Relaxed structures: GeSi2N4

One point defect at a time was put into GeSi2N4: N vacancy (site 8 of 8); Si vacancy (site 1 of 4); Ge vacancy (site 2 of 2). The perfect cell has 28 atoms. Its lattice was held, and the atoms relaxed.

A neutral N vacancy (site 8 of 8) in GeSi2N4 (Pm), 28-atom cell, spin-polarized, relaxed in PBEsol (Quantum ESPRESSO):
27
Lattice="0 5.936 0 3.8603 0 -6.7106 -7.7675 -2.968 -0.027" pbc="T T T"
N 1.351 2.968 -6.556
Si 1.342 1.482 -5.635
Si 1.342 4.454 -5.635
Si -1.616 -1.483 -5.114
Si -1.616 1.483 -5.114
N -4.995 -1.487 -4.652
N -2.403 0 -4.665
N -4.995 1.487 -4.652
N -2.396 2.968 -4.653
N 0 1.482 -4.499
N 0 4.454 -4.499
Ge -4.126 0 -4.015
Ge -4.137 2.968 -4.047
Si 0.204 1.477 -2.763
Si 0.204 4.459 -2.763
N 1.019 0 -2.295
N 1.011 2.968 -2.31
N -3.825 0 -2.172
N -3.831 2.968 -2.246
N -1.372 1.471 -1.971
N -1.372 4.465 -1.971
Si -2.231 2.968 -1.564
Si -2.238 0 -1.437
Ge -5.341 0 -1.154
Ge -5.3 2.968 -1.163
N -5.377 -1.485 -0.124
N -5.377 1.485 -0.124

A neutral Si vacancy (site 1 of 4) in GeSi2N4 (Pm), 28-atom cell, spin-polarized, relaxed in PBEsol (Quantum ESPRESSO):
27
Lattice="0 5.936 0 3.8603 0 -6.7106 -7.7675 -2.968 -0.027" pbc="T T T"
N 1.365 0.016 -6.577
N 1.365 2.952 -6.577
Si 1.317 4.452 -5.666
Si 1.382 1.484 -5.612
Si -1.556 1.484 -5.13
N -4.952 -1.484 -4.677
N -5.018 1.484 -4.688
N -2.344 0.077 -4.558
N -2.344 2.891 -4.558
N 0.059 1.484 -4.488
N 0.139 4.452 -4.418
Ge -4.089 0.007 -4.1
Ge -4.089 2.961 -4.1
Si 0.181 1.484 -2.748
Si 0.145 4.452 -2.693
N -3.893 0.013 -2.259
N -3.893 2.955 -2.259
N 0.936 0.006 -2.216
N 0.936 2.962 -2.216
N -1.437 1.484 -2.054
N -1.44 4.452 -1.989
Si -2.282 0.002 -1.61
Si -2.282 2.966 -1.61
Ge -5.349 -0.037 -1.114
Ge -5.349 3.005 -1.114
N -5.367 1.484 -0.133
N -5.227 -1.484 -0.043

A neutral Ge vacancy (site 2 of 2) in GeSi2N4 (Pm), 28-atom cell, spin-polarized, relaxed in PBEsol (Quantum ESPRESSO):
27
Lattice="0 5.936 0 3.8603 0 -6.7106 -7.7675 -2.968 -0.027" pbc="T T T"
N 1.395 0 -6.559
N 1.397 2.968 -6.525
Si 1.371 1.489 -5.568
Si 1.371 4.447 -5.568
Si -1.647 -1.466 -5.122
Si -1.647 1.466 -5.122
N -2.385 2.968 -4.667
N -5.022 -1.529 -4.588
N -2.337 0 -4.577
N -5.022 1.529 -4.588
N -0.014 1.497 -4.512
N -0.014 4.439 -4.512
Ge -4.097 2.968 -4.026
Si 0.208 1.489 -2.792
Si 0.208 4.447 -2.792
N 0.992 0 -2.311
N 0.984 2.968 -2.303
N -3.802 0 -2.172
N -3.829 2.968 -2.196
N -1.367 1.494 -2.009
N -1.367 4.442 -2.009
Si -2.182 0 -1.592
Si -2.209 2.968 -1.541
Ge -5.343 0 -1.195
Ge -5.351 2.968 -1.158
N -5.432 -1.476 -0.143
N -5.432 1.476 -0.143
